Relaxed structures: RbLuO2

In RbLuO2, every Rb atom was replaced by Li, Na, Ag or Tl. Each began in the structure of RbLuO2, and the atoms and the lattice relaxed within its symmetry.

RbLuO2 (R-3m), relaxed in PBE (VASP):
{"group": "R-3m", "cell": {"a": 3.444, "c": 19.634}, "sites": [["Lu", "3b", 0, 0, 0.5], ["O", "6c", 0, 0, 0.2246], ["Rb", "3a", 0, 0, 0]]}

LiLuO2 (R-3m), relaxed in PBE (VASP):
{"group": "R-3m", "cell": {"a": 3.295, "c": 15.144}, "sites": [["Li", "3a", 0, 0, 0], ["Lu", "3b", 0, 0, 0.5], ["O", "6c", 0, 0, 0.2452]]}

NaLuO2 (R-3m), relaxed in PBE (VASP):
{"group": "R-3m", "cell": {"a": 3.354, "c": 16.717}, "sites": [["Lu", "3b", 0, 0, 0.5], ["Na", "3a", 0, 0, 0], ["O", "6c", 0, 0, 0.2366]]}

AgLuO2 (R-3m), unstable to distortion according to a learned potential, relaxed in PBE (VASP):
{"group": "R-3m", "cell": {"a": 3.41, "c": 16.97}, "sites": [["Ag", "3a", 0, 0, 0], ["Lu", "3b", 0, 0, 0.5], ["O", "6c", 0, 0, 0.2314]]}

TlLuO2 (R-3m), unstable to distortion according to a learned potential, relaxed in PBE (VASP):
{"group": "R-3m", "cell": {"a": 3.437, "c": 19.561}, "sites": [["Lu", "3b", 0, 0, 0.5], ["O", "6c", 0, 0, 0.2233], ["Tl", "3a", 0, 0, 0]]}

TlLuO2 (R-3m), unstable to distortion according to a learned potential, relaxed in r2SCAN (VASP):
{"group": "R-3m", "cell": {"a": 3.405, "c": 19.364}, "sites": [["Lu", "3b", 0, 0, 0.5], ["O", "6c", 0, 0, 0.2237], ["Tl", "3a", 0, 0, 0]]}
